Relaxed structures: HgMgSe2

Superlattices of HgMgSe2 and PbMgSe2 were built with (0001) interfaces. Each has n planes of Hg and then n of Pb, and n was varied. Indices refer to the conventional cell of the ordered crystal (P63mc). Each stands free: its atoms and lattice relaxed, so the two kinds of layer share one in-plane lattice. The two pure crystals are given unstrained, in the same structure.

HgMgSe2 (P63mc), relaxed in r2SCAN (VASP):
{"group": "P6_3mc", "cell": {"a": 4.297, "c": 13.965}, "sites": [["Hg", "2a", 0, 0, 0.0022], ["Mg", "2b", "1/3", "2/3", 0.247], ["Se", "2a", 0, 0, 0.1938], ["Se", "2b", "1/3", "2/3", 0.432]]}

HgMgSe2 (P63mc), relaxed in MS2 (VASP):
{"group": "P6_3mc", "cell": {"a": 4.29, "c": 13.882}, "sites": [["Hg", "2a", 0, 0, 0.0017], ["Mg", "2b", "1/3", "2/3", 0.247], ["Se", "2a", 0, 0, 0.1933], ["Se", "2b", "1/3", "2/3", 0.433]]}

HgPbMg2Se4 (P3m1), 1 + 1 superlattice, unstable to distortion according to a learned potential, relaxed in PBEsol (VASP):
{"group": "P3m1", "cell": {"a": 4.292, "c": 14.843}, "sites": [["Hg", "1a", 0, 0, 0.0027], ["Mg", "1b", "1/3", "2/3", 0.2308], ["Mg", "1c", "2/3", "1/3", 0.7663], ["Pb", "1a", 0, 0, 0.5036], ["Se", "1a", 0, 0, 0.1841], ["Se", "1a", 0, 0, 0.7135], ["Se", "1b", "1/3", "2/3", 0.4068], ["Se", "1c", "2/3", "1/3", 0.9421]]}

HgPbMg2Se4 (P3m1), 1 + 1 superlattice, unstable to distortion according to a learned potential, relaxed in MS2 (VASP):
{"group": "P3m1", "cell": {"a": 4.294, "c": 14.906}, "sites": [["Hg", "1a", 0, 0, 0.0024], ["Mg", "1b", "1/3", "2/3", 0.2301], ["Mg", "1c", "2/3", "1/3", 0.7671], ["Pb", "1a", 0, 0, 0.5034], ["Se", "1a", 0, 0, 0.1838], ["Se", "1a", 0, 0, 0.7152], ["Se", "1b", "1/3", "2/3", 0.4056], ["Se", "1c", "2/3", "1/3", 0.9422]]}

HgPbMg2Se4 (P3m1), 2 + 2 superlattice, unstable to distortion according to a learned potential, relaxed in r2SCAN (VASP):
{"group": "P3m1", "cell": {"a": 4.301, "c": 29.939}, "sites": [["Hg", "1a", 0, 0, 0.7602], ["Hg", "1a", 0, 0, 0.9928], ["Mg", "1b", "1/3", "2/3", 0.1066], ["Mg", "1b", "1/3", "2/3", 0.642], ["Mg", "1c", "2/3", "1/3", 0.3744], ["Mg", "1c", "2/3", "1/3", 0.8743], ["Pb", "1a", 0, 0, 0.2428], ["Pb", "1a", 0, 0, 0.5102], ["Se", "1a", 0, 0, 0.0837], ["Se", "1a", 0, 0, 0.3488], ["Se", "1a", 0, 0, 0.6163], ["Se", "1a", 0, 0, 0.8511], ["Se", "1b", "1/3", "2/3", 0.1941], ["Se", "1b", "1/3", "2/3", 0.7293], ["Se", "1c", "2/3", "1/3", 0.4615], ["Se", "1c", "2/3", "1/3", 0.9618]]}

HgPbMg2Se4 (P3m1), 2 + 2 superlattice, unstable to distortion according to a learned potential, relaxed in PBEsol (VASP):
{"group": "P3m1", "cell": {"a": 4.292, "c": 29.681}, "sites": [["Hg", "1a", 0, 0, 0.7599], ["Hg", "1a", 0, 0, 0.9928], ["Mg", "1b", "1/3", "2/3", 0.1069], ["Mg", "1b", "1/3", "2/3", 0.6417], ["Mg", "1c", "2/3", "1/3", 0.3743], ["Mg", "1c", "2/3", "1/3", 0.8743], ["Pb", "1a", 0, 0, 0.2433], ["Pb", "1a", 0, 0, 0.5103], ["Se", "1a", 0, 0, 0.0835], ["Se", "1a", 0, 0, 0.3483], ["Se", "1a", 0, 0, 0.6153], ["Se", "1a", 0, 0, 0.8506], ["Se", "1b", "1/3", "2/3", 0.1949], ["Se", "1b", "1/3", "2/3", 0.7296], ["Se", "1c", "2/3", "1/3", 0.462], ["Se", "1c", "2/3", "1/3", 0.9624]]}

HgPbMg2Se4 (P3m1), 2 + 2 superlattice, unstable to distortion according to a learned potential, relaxed in MS2 (VASP):
{"group": "P3m1", "cell": {"a": 4.294, "c": 29.808}, "sites": [["Hg", "1a", 0, 0, 0.7602], ["Hg", "1a", 0, 0, 0.9922], ["Mg", "1b", "1/3", "2/3", 0.1061], ["Mg", "1b", "1/3", "2/3", 0.6425], ["Mg", "1c", "2/3", "1/3", 0.3744], ["Mg", "1c", "2/3", "1/3", 0.8743], ["Pb", "1a", 0, 0, 0.2427], ["Pb", "1a", 0, 0, 0.5107], ["Se", "1a", 0, 0, 0.083], ["Se", "1a", 0, 0, 0.3487], ["Se", "1a", 0, 0, 0.6166], ["Se", "1a", 0, 0, 0.8509], ["Se", "1b", "1/3", "2/3", 0.1938], ["Se", "1b", "1/3", "2/3", 0.7301], ["Se", "1c", "2/3", "1/3", 0.4619], ["Se", "1c", "2/3", "1/3", 0.9621]]}

HgPbMg2Se4 (P3m1), 3 + 3 superlattice, unstable to distortion according to a learned potential, relaxed in r2SCAN (VASP):
{"group": "P3m1", "cell": {"a": 4.303, "c": 44.886}, "sites": [["Hg", "1a", 0, 0, 0.6793], ["Hg", "1a", 0, 0, 0.8343], ["Hg", "1a", 0, 0, 0.9894], ["Mg", "1b", "1/3", "2/3", 0.0653], ["Mg", "1b", "1/3", "2/3", 0.422], ["Mg", "1b", "1/3", "2/3", 0.7553], ["Mg", "1c", "2/3", "1/3", 0.2439], ["Mg", "1c", "2/3", "1/3", 0.6004], ["Mg", "1c", "2/3", "1/3", 0.9103], ["Pb", "1a", 0, 0, 0.1561], ["Pb", "1a", 0, 0, 0.3344], ["Pb", "1a", 0, 0, 0.5125], ["Se", "1a", 0, 0, 0.0501], ["Se", "1a", 0, 0, 0.2269], ["Se", "1a", 0, 0, 0.405], ["Se", "1a", 0, 0, 0.5832], ["Se", "1a", 0, 0, 0.7399], ["Se", "1a", 0, 0, 0.8949], ["Se", "1b", "1/3", "2/3", 0.1237], ["Se", "1b", "1/3", "2/3", 0.4801], ["Se", "1b", "1/3", "2/3", 0.8136], ["Se", "1c", "2/3", "1/3", 0.302], ["Se", "1c", "2/3", "1/3", 0.6586], ["Se", "1c", "2/3", "1/3", 0.9687]]}

HgPbMg2Se4 (P3m1), 3 + 3 superlattice, unstable to distortion according to a learned potential, relaxed in PBEsol (VASP):
{"group": "P3m1", "cell": {"a": 4.294, "c": 44.494}, "sites": [["Hg", "1a", 0, 0, 0.679], ["Hg", "1a", 0, 0, 0.8343], ["Hg", "1a", 0, 0, 0.9895], ["Mg", "1b", "1/3", "2/3", 0.0655], ["Mg", "1b", "1/3", "2/3", 0.4218], ["Mg", "1b", "1/3", "2/3", 0.7552], ["Mg", "1c", "2/3", "1/3", 0.2438], ["Mg", "1c", "2/3", "1/3", 0.6001], ["Mg", "1c", "2/3", "1/3", 0.9105], ["Pb", "1a", 0, 0, 0.1564], ["Pb", "1a", 0, 0, 0.3345], ["Pb", "1a", 0, 0, 0.5126], ["Se", "1a", 0, 0, 0.0501], ["Se", "1a", 0, 0, 0.2265], ["Se", "1a", 0, 0, 0.4046], ["Se", "1a", 0, 0, 0.5825], ["Se", "1a", 0, 0, 0.7394], ["Se", "1a", 0, 0, 0.8947], ["Se", "1b", "1/3", "2/3", 0.1243], ["Se", "1b", "1/3", "2/3", 0.4804], ["Se", "1b", "1/3", "2/3", 0.8139], ["Se", "1c", "2/3", "1/3", 0.3023], ["Se", "1c", "2/3", "1/3", 0.6587], ["Se", "1c", "2/3", "1/3", 0.9692]]}

HgPbMg2Se4 (P3m1), 3 + 3 superlattice, unstable to distortion according to a learned potential, relaxed in MS2 (VASP):
{"group": "P3m1", "cell": {"a": 4.296, "c": 44.686}, "sites": [["Hg", "1a", 0, 0, 0.6794], ["Hg", "1a", 0, 0, 0.8342], ["Hg", "1a", 0, 0, 0.9889], ["Mg", "1b", "1/3", "2/3", 0.0648], ["Mg", "1b", "1/3", "2/3", 0.4222], ["Mg", "1b", "1/3", "2/3", 0.7555], ["Mg", "1c", "2/3", "1/3", 0.2436], ["Mg", "1c", "2/3", "1/3", 0.6009], ["Mg", "1c", "2/3", "1/3", 0.9103], ["Pb", "1a", 0, 0, 0.1558], ["Pb", "1a", 0, 0, 0.3345], ["Pb", "1a", 0, 0, 0.513], ["Se", "1a", 0, 0, 0.0494], ["Se", "1a", 0, 0, 0.2265], ["Se", "1a", 0, 0, 0.4051], ["Se", "1a", 0, 0, 0.5836], ["Se", "1a", 0, 0, 0.7399], ["Se", "1a", 0, 0, 0.8947], ["Se", "1b", "1/3", "2/3", 0.1233], ["Se", "1b", "1/3", "2/3", 0.4805], ["Se", "1b", "1/3", "2/3", 0.814], ["Se", "1c", "2/3", "1/3", 0.302], ["Se", "1c", "2/3", "1/3", 0.6592], ["Se", "1c", "2/3", "1/3", 0.9688]]}

PbMgSe2 (P63mc), unstable to distortion according to a learned potential, relaxed in r2SCAN (VASP):
{"group": "P6_3mc", "cell": {"a": 4.266, "c": 16.262}, "sites": [["Mg", "2b", "1/3", "2/3", 0.2507], ["Pb", "2a", 0, 0, 0.0043], ["Se", "2a", 0, 0, 0.2059], ["Se", "2b", "1/3", "2/3", 0.4141]]}

PbMgSe2 (P63mc), unstable to distortion according to a learned potential, relaxed in PBEsol (VASP):
{"group": "P6_3mc", "cell": {"a": 4.264, "c": 16.042}, "sites": [["Mg", "2b", "1/3", "2/3", 0.2507], ["Pb", "2a", 0, 0, 0.0052], ["Se", "2a", 0, 0, 0.204], ["Se", "2b", "1/3", "2/3", 0.4152]]}

PbMgSe2 (P63mc), unstable to distortion according to a learned potential, relaxed in MS2 (VASP):
{"group": "P6_3mc", "cell": {"a": 4.258, "c": 16.212}, "sites": [["Mg", "2b", "1/3", "2/3", 0.2507], ["Pb", "2a", 0, 0, 0.0048], ["Se", "2a", 0, 0, 0.2053], ["Se", "2b", "1/3", "2/3", 0.4142]]}
